Computed properties of BaSrNi2Sn2 (P21/m)

BaSrNi2Sn2 was built from BaNiSn (C2/m) by making a 2 + 2 superlattice of Ba and Sr (100) planes (on the ordered crystal's own axes).

VASP relaxed the cell in r2SCAN, with PBE PAW potentials (Ni, Sr_sv, Sn_d, Ba_sv_GW), a 520 eV cutoff, Gaussian smearing of 0.1 eV. A copy was also relaxed with PBEsol (VASP) and the machine-learned potential SevenNet-0.

Computing times, on virtual CPUs of a shared Intel Xeon server
Method | k-points | One run
r2SCAN (VASP) | 7×6×3 | 6.7 min on 16 CPUs
PBEsol (VASP) | 7×6×3 | 3.1 min on 12 CPUs
SevenNet-0 | n/a | under 1 s on 1 CPU
One run is the wall time to compute the 12-atom cell from scratch, at fixed geometry with those k-points, plus any analysis of its bands, orbitals and charges, which differs between methods.

The properties listed below are for a state with no moment on Ni. The density of states is a broadened average over interpolated bands, and can be 20% or more from the value at the Fermi level itself.

The crystal is monoclinic (P21/m). Its primitive cell in POSCAR format:
BaSrNi2Sn2
1.0
4.4363 0 0
0 5.843 0.2082
0 1.9634 12.3409
Ni Sn Sr Ba
4 4 2 2
Direct
0 0.1125 0.2098
0.5 0.0962 0.7057
0.5 0.8875 0.2902
0 0.9038 0.7943
0 0.8122 0.3846
0.5 0.8371 0.8932
0.5 0.1878 0.1154
0 0.1629 0.6068
0 0.6896 0.116
0.5 0.3104 0.384
0.5 0.6667 0.6119
0 0.3333 0.8881

Property | Method and value
Formation energy (eV/atom) | r2SCAN gives −0.486, PBEsol gives −0.483, SevenNet-0 gives −0.480
Volume per atom (Å³) | r2SCAN gives 26.51, PBEsol gives 25.02, SevenNet-0 gives 26.67
Bulk modulus (GPa) | SevenNet-0 gives 29
Density of states within 0.4 eV of E_F (states/eV per atom) | r2SCAN gives 0.54, PBEsol gives 0.54

It has no band gap in r2SCAN, and the states at the Fermi level are mainly Ni d and Sn p.

At 0 K, SevenNet-0 finds no imaginary vibration in a supercell of 48 atoms.